Relaxed structures: Ag2CuSn

The amount of In in Ag2CuSn was varied, by putting it in place of one Sn atom in cells of 32 and 16 atoms. In each cell the atoms and the lattice relaxed.

In substituting for Sn in Ag2CuSn (Pmmn), 12.5% In, relaxed in r2SCAN (VASP):
{"group": "Imm2", "cell": {"a": 9.285, "b": 11.51, "c": 10.336}, "sites": [["Ag", "4d", 0, 0.1242, 0.5824], ["Ag", "4d", 0, 0.1244, 0.0781], ["Ag", "4d", 0, 0.3746, 0.5789], ["Ag", "4d", 0, 0.3747, 0.0792], ["Ag", "8e", 0.2493, 0.1251, 0.4209], ["Ag", "8e", 0.2493, 0.1247, 0.9197], ["Cu", "4c", 0.2497, 0.5, 0.6619], ["Cu", "4c", 0.2499, 0.5, 0.1635], ["Cu", "4d", 0, 0.2493, 0.3372], ["Cu", "4d", 0, 0.2502, 0.8368], ["In", "2a", 0, 0, 0.8242], ["Sn", "2a", 0, 0, 0.3236], ["Sn", "2b", 0, 0.5, 0.3232], ["Sn", "2b", 0, 0.5, 0.8227], ["Sn", "8e", 0.2498, 0.2497, 0.677]]}

In substituting for Sn in Ag2CuSn (Pmmn), 12.5% In, relaxed in PBEsol (VASP):
{"group": "Imm2", "cell": {"a": 9.214, "b": 11.393, "c": 10.207}, "sites": [["Ag", "4d", 0, 0.1245, 0.5824], ["Ag", "4d", 0, 0.1245, 0.0784], ["Ag", "4d", 0, 0.3746, 0.08], ["Ag", "4d", 0, 0.3746, 0.5788], ["Ag", "8e", 0.2493, 0.1247, 0.9191], ["Ag", "8e", 0.2496, 0.1249, 0.4209], ["Cu", "4c", 0.2496, 0.5, 0.6605], ["Cu", "4c", 0.2498, 0, 0.6626], ["Cu", "4d", 0, 0.2493, 0.3385], ["Cu", "4d", 0, 0.2502, 0.8381], ["In", "2a", 0, 0, 0.8246], ["Sn", "2a", 0, 0, 0.3241], ["Sn", "2b", 0, 0.5, 0.3239], ["Sn", "2b", 0, 0.5, 0.823], ["Sn", "8e", 0.2498, 0.2503, 0.6765]]}

In substituting for Sn in Ag2CuSn (Pmmn), 25% In, relaxed in r2SCAN (VASP):
{"group": "Fmm2", "cell": {"a": 9.288, "b": 11.496, "c": 10.32}, "sites": [["Ag", "8c", 0, 0.1245, 0.5825], ["Ag", "8c", 0, 0.1248, 0.0774], ["Ag", "16e", 0.2497, 0.1248, 0.92], ["Cu", "8c", 0, 0.2484, 0.3375], ["Cu", "8d", 0.2492, 0, 0.1615], ["In", "4a", 0, 0, 0.8246], ["Sn", "4a", 0, 0, 0.3236], ["Sn", "8b", 0.25, 0.25, 0.177]]}

In substituting for Sn in Ag2CuSn (Pmmn), 25% In, relaxed in PBEsol (VASP):
{"group": "Fmm2", "cell": {"a": 9.217, "b": 11.381, "c": 10.189}, "sites": [["Ag", "8c", 0, 0.1248, 0.0781], ["Ag", "8c", 0, 0.1249, 0.5822], ["Ag", "16e", 0.2496, 0.1247, 0.9197], ["Cu", "8c", 0, 0.2488, 0.3385], ["Cu", "8d", 0.2499, 0, 0.1608], ["In", "4a", 0, 0, 0.825], ["Sn", "4a", 0, 0, 0.3241], ["Sn", "8b", 0.25, 0.25, 0.1764]]}
